Relaxed structures: NbTi3O8

One point defect at a time was put into NbTi3O8: O vacancy (site 2 of 6); Ti vacancy (site 1 of 3). The perfect cell has 24 atoms. Its lattice was held, and the atoms relaxed.

NbTi3O8 (Pmm2), relaxed in PBE (VASP):
{"group": "Pmm2", "cell": {"a": 3.882, "b": 6.099, "c": 9.006}, "sites": [["Nb", "1b", 0, 0.5, 0.1369], ["O", "1a", 0, 0, 0.5882], ["O", "1b", 0, 0.5, 0.9136], ["O", "1c", 0.5, 0, 0.415], ["O", "1d", 0.5, 0.5, 0.0829], ["O", "2g", 0, 0.2517, 0.2561], ["O", "2h", 0.5, 0.2531, 0.7444], ["Ti", "1a", 0, 0, 0.3745], ["Ti", "1c", 0.5, 0, 0.6335], ["Ti", "1d", 0.5, 0.5, 0.8545]]}

A neutral O vacancy (site 2 of 6) in NbTi3O8 (Pmm2), 24-atom cell, relaxed in PBE (VASP):
23
Lattice="-6.0986 3.8817 0 6.0986 3.8817 0 0 -3.8817 -9.0063" pbc="T T T"
O -3.074 0 -8.253
O 3.17 0 -8.273
Ti 3.061 1.913 -7.709
Ti -3.038 1.968 -7.709
O 1.547 -1.883 -6.702
O -1.535 1.932 -6.702
O 1.547 1.883 -6.702
O 4.564 1.949 -6.702
Ti -0.003 -1.913 -5.684
Ti -0.003 1.913 -5.684
O 0.024 3.882 -5.265
O -0.075 0 -5.227
O -0.09 1.926 -3.687
O -0.09 5.837 -3.687
Ti 0.011 3.882 -3.367
Ti -0.106 0 -3.276
O 1.704 3.882 -2.496
O -1.562 3.882 -2.325
O 1.402 0 -2.188
Nb 3.12 3.882 -1.306
Nb -3.072 3.882 -1.24
O -2.984 1.924 -0.79
O 3.114 1.958 -0.79

A neutral Ti vacancy (site 1 of 3) in NbTi3O8 (Pmm2), 24-atom cell, relaxed in PBE (VASP):
23
Lattice="-6.0986 3.8817 0 6.0986 3.8817 0 0 -3.8817 -9.0063" pbc="T T T"
O -3.333 -0.117 -8.352
O 2.84 0.027 -8.351
Ti 3.079 1.896 -7.858
O -1.419 -1.925 -7.162
O -4.645 1.919 -6.484
O 1.733 1.892 -6.539
O -1.196 2.903 -6.064
Ti -0.045 -1.887 -5.841
Ti 0.253 1.815 -5.554
O -0.257 0.036 -5.26
O -0.346 3.833 -5.297
O 0.031 5.737 -3.774
O 0.372 1.933 -3.672
Ti -0.067 -0.133 -3.297
Ti -0.063 3.847 -3.226
O -1.564 0.035 -2.397
O -1.544 3.738 -2.32
O -4.777 3.686 -2.071
O 1.312 3.992 -2.002
O 3.149 1.894 -1.249
Nb 2.972 3.799 -1.175
Nb -3.16 3.877 -1.17
O -2.817 1.899 -0.908
